Relaxed structures: K3TaSeTe3

In K3TaSeTe3, every K atom was replaced by Rb or Cs. Each began in the structure of K3TaSeTe3, and the atoms and the lattice relaxed within its symmetry.

K3TaSeTe3 (R3m), relaxed in LDA (Quantum ESPRESSO):
{"group": "R3m", "cell": {"a": 11.696, "c": 6.834}, "sites": [["K", "9b", 0.023, 0.5115, 0.6597], ["Se", "3a", 0, 0, 0.9681], ["Ta", "3a", 0, 0, 0.6238], ["Te", "9b", 0.0879, 0.5439, 0.1706]]}

Cs3TaSeTe3 (R3m), relaxed in r2SCAN (our DFT code):
{"group": "R3m", "cell": {"a": 13.143, "c": 7.641}, "sites": [["Cs", "9b", 0.0281, 0.5141, 0.6667], ["Se", "3a", 0, 0, 0.9284], ["Ta", "3a", 0, 0, 0.6188], ["Te", "9b", 0.1101, 0.2202, 0.5117]]}

Cs3TaSeTe3 (R3m), relaxed in LDA (Quantum ESPRESSO):
{"group": "R3m", "cell": {"a": 12.533, "c": 7.366}, "sites": [["Cs", "9b", 0.0263, 0.5131, 0.665], ["Se", "3a", 0, 0, 0.9363], ["Ta", "3a", 0, 0, 0.6181], ["Te", "9b", 0.1038, 0.5519, 0.1778]]}

Rb3TaSeTe3 (R3m), held on the lattice of K3TaSeTe3, relaxed in r2SCAN (our DFT code):
{"group": "R3m", "cell": {"a": 12.212, "c": 7.08}, "sites": [["Rb", "9b", 0.0233, 0.5116, 0.6608], ["Se", "3a", 0, 0, 0.9567], ["Ta", "3a", 0, 0, 0.6229], ["Te", "9b", 0.0971, 0.5485, 0.1736]]}

Rb3TaSeTe3 (R3m), held on the lattice of K3TaSeTe3, relaxed in PBEsol (our DFT code):
{"group": "R3m", "cell": {"a": 11.994, "c": 6.987}, "sites": [["Rb", "9b", 0.0224, 0.5112, 0.6599], ["Se", "3a", 0, 0, 0.9605], ["Ta", "3a", 0, 0, 0.6228], ["Te", "9b", 0.0934, 0.5467, 0.1733]]}

Rb3TaSeTe3 (R3m), held on the lattice of K3TaSeTe3, relaxed in LDA (Quantum ESPRESSO):
{"group": "R3m", "cell": {"a": 11.697, "c": 6.833}, "sites": [["Rb", "9b", 0.0209, 0.5105, 0.6585], ["Se", "3a", 0, 0, 0.9668], ["Ta", "3a", 0, 0, 0.6233], ["Te", "9b", 0.0882, 0.5441, 0.1723]]}
